Relaxed structures: PtSi2

Superlattices of PtSi2 and PtGe2 were built with (001) interfaces. Each has n planes of Si and then n of Ge, and n was varied. Each stands free: its atoms and lattice relaxed, so the two kinds of layer share one in-plane lattice. The two pure crystals are given unstrained, in the same structure.

PtSi2 (Fm-3m), relaxed in r2SCAN (VASP):
{"group": "Fm-3m", "cell": {"a": 5.765}, "sites": [["Pt", "4a", 0, 0, 0], ["Si", "8c", 0.25, 0.25, 0.25]]}

PtSi2 (Fm-3m), relaxed in PBEsol (GPAW):
{"group": "Fm-3m", "cell": {"a": 5.766}, "sites": [["Pt", "4a", 0, 0, 0], ["Si", "8c", 0.25, 0.25, 0.25]]}

PtSi2 (Fm-3m), relaxed in OFR2 (VASP):
{"group": "Fm-3m", "cell": {"a": 5.759}, "sites": [["Pt", "4a", 0, 0, 0], ["Si", "8c", 0.25, 0.25, 0.25]]}

PtSiGe (P4/nmm), 1 + 1 superlattice, relaxed in r2SCAN (VASP):
{"group": "P4/nmm", "origin": 2, "cell": {"a": 4.134, "c": 5.991}, "sites": [["Ge", "2a", 0.25, 0.75, 0], ["Pt", "2c", 0.25, 0.25, 0.2759], ["Si", "2b", 0.25, 0.75, 0.5]]}

PtSiGe (P4/nmm), 1 + 1 superlattice, relaxed in PBEsol (GPAW):
{"group": "P4/nmm", "origin": 2, "cell": {"a": 4.134, "c": 5.967}, "sites": [["Ge", "2a", 0.25, 0.75, 0], ["Pt", "2c", 0.25, 0.25, 0.2739], ["Si", "2b", 0.25, 0.75, 0.5]]}

PtSiGe (P4/nmm), 1 + 1 superlattice, relaxed in OFR2 (VASP):
{"group": "P4/nmm", "origin": 2, "cell": {"a": 4.127, "c": 5.978}, "sites": [["Ge", "2a", 0.25, 0.75, 0], ["Pt", "2c", 0.25, 0.25, 0.2751], ["Si", "2b", 0.25, 0.75, 0.5]]}

PtSiGe (P4/mmm), 2 + 2 superlattice, relaxed in PBEsol (GPAW):
{"group": "P4/mmm", "cell": {"a": 4.146, "c": 11.898}, "sites": [["Ge", "4i", 0, 0.5, 0.1316], ["Pt", "1c", 0.5, 0.5, 0], ["Pt", "1d", 0.5, 0.5, 0.5], ["Pt", "2g", 0, 0, 0.2718], ["Si", "4i", 0, 0.5, 0.382]]}

PtSiGe (P4/mmm), 2 + 2 superlattice, relaxed in OFR2 (VASP):
{"group": "P4/mmm", "cell": {"a": 4.146, "c": 11.864}, "sites": [["Ge", "4i", 0, 0.5, 0.1319], ["Pt", "1c", 0.5, 0.5, 0], ["Pt", "1d", 0.5, 0.5, 0.5], ["Pt", "2g", 0, 0, 0.2725], ["Si", "4i", 0, 0.5, 0.3824]]}

PtGe2 (Fm-3m), relaxed in r2SCAN (VASP):
{"group": "Fm-3m", "cell": {"a": 6.014}, "sites": [["Ge", "8c", 0.25, 0.25, 0.25], ["Pt", "4a", 0, 0, 0]]}

PtGe2 (Fm-3m), relaxed in PBEsol (GPAW):
{"group": "Fm-3m", "cell": {"a": 5.998}, "sites": [["Ge", "8c", 0.25, 0.25, 0.25], ["Pt", "4a", 0, 0, 0]]}

PtGe2 (Fm-3m), relaxed in OFR2 (VASP):
{"group": "Fm-3m", "cell": {"a": 5.991}, "sites": [["Ge", "8c", 0.25, 0.25, 0.25], ["Pt", "4a", 0, 0, 0]]}
